Relaxed structures: NbO2

The crystal structure of NbO2 was changed from I41/a to fluorite, anatase, C2/m or Pbca. The composition was held, and the atoms and the lattice relaxed within each structure's symmetry.

NbO2 (I41/a), relaxed in r2SCAN (our DFT code):
{"group": "I4_1/a", "origin": 2, "cell": {"a": 13.723, "c": 5.992}, "sites": [["Nb", "16f", 0.1139, 0.3756, 0.9736], ["Nb", "16f", 0.1251, 0.1155, 0.7206], ["O", "16f", 0.0127, 0.1258, 0.4896], ["O", "16f", 0.0259, 0.1243, 0.0032], ["O", "16f", 0.125, 0.4761, 0.2486], ["O", "16f", 0.1251, 0.4871, 0.7573]]}

NbO2 (I41/a), relaxed in vdW-DF3-opt2 (Quantum ESPRESSO):
{"group": "I4_1/a", "origin": 2, "cell": {"a": 13.708, "c": 6.025}, "sites": [["Nb", "16f", 0.1134, 0.3765, 0.9743], ["Nb", "16f", 0.125, 0.1166, 0.7212], ["O", "16f", 0.013, 0.1265, 0.4852], ["O", "16f", 0.0272, 0.1236, 0.0057], ["O", "16f", 0.1249, 0.4763, 0.2483], ["O", "16f", 0.1255, 0.4873, 0.7569]]}

NbO2 (Fm-3m), relaxed in vdW-DF3-opt2 (Quantum ESPRESSO):
{"group": "Fm-3m", "cell": {"a": 4.976}, "sites": [["Nb", "4a", 0, 0, 0], ["O", "8c", 0.25, 0.25, 0.25]]}

NbO2 (Fm-3m), relaxed in HSE06 (our DFT code):
{"group": "Fm-3m", "cell": {"a": 4.943}, "sites": [["Nb", "4a", 0, 0, 0], ["O", "8c", 0.25, 0.25, 0.25]]}

NbO2 (I41/amd), unstable to distortion according to a learned potential, relaxed in vdW-DF3-opt2 (Quantum ESPRESSO):
{"group": "I4_1/amd", "origin": 2, "cell": {"a": 4.024, "c": 8.753}, "sites": [["Nb", "4a", 0, 0.25, 0.875], ["O", "8e", 0, 0.25, 0.1207]]}

NbO2 (I41/amd), unstable to distortion according to a learned potential, relaxed in HSE06 (our DFT code):
{"group": "I4_1/amd", "origin": 2, "cell": {"a": 3.992, "c": 8.768}, "sites": [["Nb", "4a", 0, 0.25, 0.875], ["O", "8e", 0, 0.25, 0.1195]]}

NbO2 (C2/m), relaxed in vdW-DF3-opt2 (Quantum ESPRESSO):
{"group": "C2/m", "cell": {"a": 13.226, "b": 3.874, "c": 6.814, "beta": 111.4}, "sites": [["Nb", "4i", 0.0907, 0, 0.1577], ["Nb", "4i", 0.1929, 0, 0.7687], ["O", "4i", 0.0611, 0, 0.8295], ["O", "4i", 0.1379, 0.5, 0.1689], ["O", "4i", 0.1411, 0, 0.4863], ["O", "4i", 0.2354, 0.5, 0.8477]]}

NbO2 (C2/m), relaxed in HSE06 (our DFT code):
{"group": "C2/m", "cell": {"a": 13.094, "b": 3.871, "c": 6.835, "beta": 111.75}, "sites": [["Nb", "4i", 0.0882, 0, 0.1545], ["Nb", "4i", 0.1938, 0, 0.7652], ["O", "4i", 0.0659, 0, 0.8352], ["O", "4i", 0.1378, 0, 0.4884], ["O", "4i", 0.1393, 0.5, 0.1724], ["O", "4i", 0.2337, 0.5, 0.8427]]}

NbO2 (Pbca), relaxed in vdW-DF3-opt2 (Quantum ESPRESSO):
{"group": "Pbca", "cell": {"a": 4.986, "b": 5.299, "c": 9.8}, "sites": [["Nb", "8c", 0.053, 0.1452, 0.1436], ["O", "8c", 0.1788, 0.6549, 0.531], ["O", "8c", 0.2434, 0.6006, 0.7877]]}

NbO2 (Pbca), relaxed in HSE06 (our DFT code):
{"group": "Pbca", "cell": {"a": 4.961, "b": 5.251, "c": 9.764}, "sites": [["Nb", "8c", 0.0528, 0.1454, 0.1434], ["O", "8c", 0.1774, 0.655, 0.532], ["O", "8c", 0.2434, 0.6013, 0.7872]]}
